Relaxed structures: Sc6Al2N

In Sc6Al2N, one Al atom in 8 was replaced by Ga or Pb. All runs used one cell of 36 atoms, in which the atoms and the lattice relaxed.

Sc6Al2N (Fm-3m), relaxed in r2SCAN+rVV10:
{"group": "Fm-3m", "cell": {"a": 8.843}, "sites": [["Al", "8c", 0.25, 0.25, 0.25], ["N", "4a", 0, 0, 0], ["Sc", "24e", 0, 0, 0.2454]]}

Ga substituting for Al in Sc6Al2N (Fm-3m), 1 in 8, relaxed in r2SCAN:
{"group": "P-43m", "cell": {"a": 8.855}, "sites": [["Al", "1b", 0.5, 0.5, 0.5], ["Al", "3c", 0, 0.5, 0.5], ["Al", "3d", 0, 0, 0.5], ["Ga", "1a", 0, 0, 0], ["N", "4e", 0.2496, 0.2496, 0.7504], ["Sc", "12i", 0.0045, 0.2495, 0.7505], ["Sc", "12i", 0.2496, 0.2496, 0.5049]]}

Ga substituting for Al in Sc6Al2N (Fm-3m), 1 in 8, relaxed in PBEsol:
{"group": "P-43m", "cell": {"a": 8.771}, "sites": [["Al", "1b", 0.5, 0.5, 0.5], ["Al", "3c", 0, 0.5, 0.5], ["Al", "3d", 0, 0, 0.5], ["Ga", "1a", 0, 0, 0], ["N", "4e", 0.2496, 0.2496, 0.7504], ["Sc", "12i", 0.0045, 0.2492, 0.7508], ["Sc", "12i", 0.2497, 0.2497, 0.5049]]}

Ga substituting for Al in Sc6Al2N (Fm-3m), 1 in 8, relaxed in r2SCAN+rVV10:
{"group": "P-43m", "cell": {"a": 8.831}, "sites": [["Al", "1b", 0.5, 0.5, 0.5], ["Al", "3c", 0, 0.5, 0.5], ["Al", "3d", 0, 0, 0.5], ["Ga", "1a", 0, 0, 0], ["N", "4e", 0.2496, 0.2496, 0.7504], ["Sc", "12i", 0.0043, 0.2495, 0.7505], ["Sc", "12i", 0.2496, 0.2496, 0.5046]]}

Pb substituting for Al in Sc6Al2N (Fm-3m), 1 in 8, relaxed in r2SCAN:
{"group": "P-43m", "cell": {"a": 8.888}, "sites": [["Al", "1b", 0.5, 0.5, 0.5], ["Al", "3c", 0, 0.5, 0.5], ["Al", "3d", 0, 0, 0.5], ["N", "4e", 0.2495, 0.2495, 0.7505], ["Pb", "1a", 0, 0, 0], ["Sc", "12i", 0.0046, 0.2545, 0.7455], ["Sc", "12i", 0.25, 0.25, 0.5052]]}

Pb substituting for Al in Sc6Al2N (Fm-3m), 1 in 8, relaxed in PBEsol:
{"group": "P-43m", "cell": {"a": 8.803}, "sites": [["Al", "1b", 0.5, 0.5, 0.5], ["Al", "3c", 0, 0.5, 0.5], ["Al", "3d", 0, 0, 0.5], ["N", "4e", 0.2496, 0.2496, 0.7504], ["Pb", "1a", 0, 0, 0], ["Sc", "12i", 0.0047, 0.2538, 0.7462], ["Sc", "12i", 0.2501, 0.2501, 0.5053]]}

Pb substituting for Al in Sc6Al2N (Fm-3m), 1 in 8, relaxed in r2SCAN+rVV10:
{"group": "P-43m", "cell": {"a": 8.864}, "sites": [["Al", "1b", 0.5, 0.5, 0.5], ["Al", "3c", 0, 0.5, 0.5], ["Al", "3d", 0, 0, 0.5], ["N", "4e", 0.2494, 0.2494, 0.7506], ["Pb", "1a", 0, 0, 0], ["Sc", "12i", 0.0044, 0.2544, 0.7456], ["Sc", "12i", 0.2499, 0.2499, 0.5051]]}
